Zr2SiN (R-3m)

This crystal was built from Zr2AlN (R-3m) by replacing Al by Si.

Structure relaxed by r2SCAN in the program VASP. Relaxed separately: PBEsol (VASP), the machine-learned potential PET-OMAD-S and MS0 (VASP).

Computing times, on virtual CPUs of a shared Intel Xeon server
Method | k-points | One run
r2SCAN (VASP) | 12×12×12 | 3.3 min on 1 CPU
PBEsol (VASP) | 12×12×12 | 74 s on 1 CPU
r2SCAN+rVV10 (VASP) | 12×12×12 | 5.5 min on 1 CPU
MS0 (VASP) | 12×12×12 | 2.3 min on 2 CPUs
PET-OMAD-S | n/a | under 1 s on 1 CPU
One run is the wall time to compute the 4-atom cell from scratch, at fixed geometry with those k-points, plus any analysis of its bands, orbitals and charges, which differs between methods.

A machine-learned potential finds that this structure, once disturbed, distorts and gains at least 67 meV per atom. MS0 is the first meta-GGA “made simple”. The density of states is a broadened average over interpolated bands, and can be 20% or more from the value at the Fermi level itself.

data_Zr2SiN
_symmetry_space_group_name_H-M 'R-3m'
_symmetry_Int_Tables_number 166
_cell_length_a 3.3
_cell_length_b 3.3
_cell_length_c 19.947
_cell_angle_alpha 90
_cell_angle_beta 90
_cell_angle_gamma 120
loop_
_atom_site_label
_atom_site_fract_x
_atom_site_fract_y
_atom_site_fract_z
N1 0 0 0.5
Si1 0 0 0
Zr1 0 0 0.2288

At 0 K, PBEsol finds no imaginary vibration at the zone centre, though PET-OMAD-S finds it unstable, with imaginary vibration in a supercell of 64 atoms (down to 115i cm⁻¹).

Property | Method and value
Formation energy (eV/atom) | r2SCAN gives −1.168, PBEsol gives −1.219, PET-OMAD-S gives −1.272, MS0 gives −1.053
Volume per atom (Å³) | r2SCAN gives 15.68, PBEsol gives 15.30, PET-OMAD-S gives 15.15, MS0 gives 15.60
Bulk modulus (GPa) | PBEsol gives 167, PET-OMAD-S gives 160
Density of states at E_F (states/eV per atom) | r2SCAN gives 0.49, PBEsol gives 0.48, MS0 gives 0.45
Shear modulus (GPa) | PBEsol gives 51, PET-OMAD-S gives 59
Debye temperature from elasticity (K) | PBEsol gives 391, PET-OMAD-S gives 418
Highest phonon at Γ (cm⁻¹) | PBEsol gives 535, PET-OMAD-S gives 524

It has no band gap in r2SCAN, and the states at the Fermi level are mainly Zr d.